Relaxed structures: TiTaCo2Al2

In TiTaCo2Al2, a fraction x of the Ta atoms was replaced by Nb. Every composition used one cell of 12 atoms with 2 of these sites, and the atoms and the lattice relaxed.

TiTaCo2Al2 (Pm), relaxed in r2SCAN (VASP):
{"group": "Pm", "cell": {"a": 2.925, "b": 4.255, "c": 6.798, "beta": 102.4}, "sites": [["Al", "1b", 0.0041, 0.5, 0.0077], ["Al", "1b", 0.3034, 0.5, 0.6071], ["Co", "1a", 0.518, 0, 0.0355], ["Co", "1b", 0.6573, 0.5, 0.3146], ["Ta", "1a", 0.852, 0, 0.7046], ["Ti", "1a", 0.1651, 0, 0.3304]]}

TiTaCo2Al2 (Pm), relaxed in PBEsol (VASP):
{"group": "Pm", "cell": {"a": 2.919, "b": 4.236, "c": 6.765, "beta": 102.45}, "sites": [["Al", "1b", 0.004, 0.5, 0.0077], ["Al", "1b", 0.3028, 0.5, 0.6057], ["Co", "1a", 0.5182, 0, 0.0362], ["Co", "1b", 0.6568, 0.5, 0.3136], ["Ta", "1a", 0.8529, 0, 0.7061], ["Ti", "1a", 0.1653, 0, 0.3307]]}

Ti2TaNbCo4Al4 (Cm), relaxed in PBEsol (VASP):
{"group": "Cm", "cell": {"a": 5.844, "b": 8.466, "c": 6.759, "beta": 102.47}, "sites": [["Al", "4b", 0.3484, 0.25, 0.3933], ["Al", "4b", 0.4979, 0.249, 0.9921], ["Co", "2a", 0.2394, 0, 0.9638], ["Co", "2a", 0.2422, 0.5, 0.9635], ["Co", "4b", 0.1714, 0.2496, 0.6857], ["Nb", "2a", 0.0745, 0.5, 0.2978], ["Ta", "2a", 0.0732, 0, 0.2921], ["Ti", "2a", 0.4172, 0, 0.6704], ["Ti", "2a", 0.418, 0.5, 0.6701]]}

TiNbCo2Al2 (Pm), relaxed in r2SCAN (VASP):
{"group": "Pm", "cell": {"a": 2.93, "b": 4.254, "c": 6.794, "beta": 102.43}, "sites": [["Al", "1b", 0.0045, 0.5, 0.0083], ["Al", "1b", 0.304, 0.5, 0.6084], ["Co", "1a", 0.5184, 0, 0.0362], ["Co", "1b", 0.6579, 0.5, 0.3158], ["Nb", "1a", 0.851, 0, 0.7027], ["Ti", "1a", 0.1642, 0, 0.3286]]}

TiNbCo2Al2 (Pm), relaxed in PBEsol (VASP):
{"group": "Pm", "cell": {"a": 2.924, "b": 4.23, "c": 6.758, "beta": 102.47}, "sites": [["Al", "1b", 0.0044, 0.5, 0.0081], ["Al", "1b", 0.3035, 0.5, 0.6075], ["Co", "1a", 0.5186, 0, 0.0366], ["Co", "1b", 0.6575, 0.5, 0.3151], ["Nb", "1a", 0.8516, 0, 0.704], ["Ti", "1a", 0.1643, 0, 0.3288]]}
